Computed properties of Sr6CN2Te (P4/mmm)

This crystal was derived from Sr6CN2Se (P4/mmm; itself made from Sr3NSb by substitution) by replacing Se by Te.

Method
VASP relaxed the cell in PBEsol, with PBE PAW potentials (C, N, Sr_sv, Te), a 520 eV cutoff, Gaussian smearing of 0.02 eV. That geometry also served for the hybrid PBEsol0 (VASP) and LAK (VASP). A copy was also relaxed with the machine-learned potential SevenNet-0.

Computing times, on virtual CPUs of a shared server
Method | k-points | One run
PBEsol (VASP) | 5×5×3 | 6.7 min on 1 CPU
LAK (VASP) | 5×5×3 | 20 min on 1 CPU
PBEsol0 (VASP) | 3×3×2 | 10 min on 4 CPUs
SevenNet-0 | n/a | under 1 s on 1 CPU
One run is the wall time to compute the 10-atom cell from scratch, at fixed geometry with those k-points, plus any analysis of its bands, orbitals and charges, which differs between methods.

A machine-learned potential finds that this structure, once disturbed, distorts and gains at least 96 meV per atom. Spin-orbit coupling is left out of the properties listed below, though the crystal holds Te. The formation energy's elemental references include diamond-cubic C.

Structure
The crystal is tetragonal (P4/mmm). Its primitive cell in POSCAR format:
Sr6CN2Te
1.0
5.0095 0 0
0 5.0095 0
0 0 10.0922
C N Te Sr
1 2 1 6
Direct
0 0 0
0.5 0.5 0.2515
0.5 0.5 0.7485
0 0 0.5
0.5 0.5 0
0.5 0 0.2188
0 0.5 0.2188
0.5 0.5 0.5
0.5 0 0.7812
0 0.5 0.7812

Stability
At 0 K, SevenNet-0 finds it unstable, with imaginary vibration at the zone centre (down to 169i cm⁻¹).

Properties
Property | Method and value
Band gap (eV) | PBEsol gives 0.10, PBEsol0 gives 1.30, LAK gives 0.36
Formation energy (eV/atom) | PBEsol gives −0.402, SevenNet-0 gives −0.365
Volume per atom (Å³) | PBEsol gives 25.33, SevenNet-0 gives 26.52
Bulk modulus (GPa) | SevenNet-0 gives 41

The PBEsol gap is so narrow that the bands may be crossed or inverted.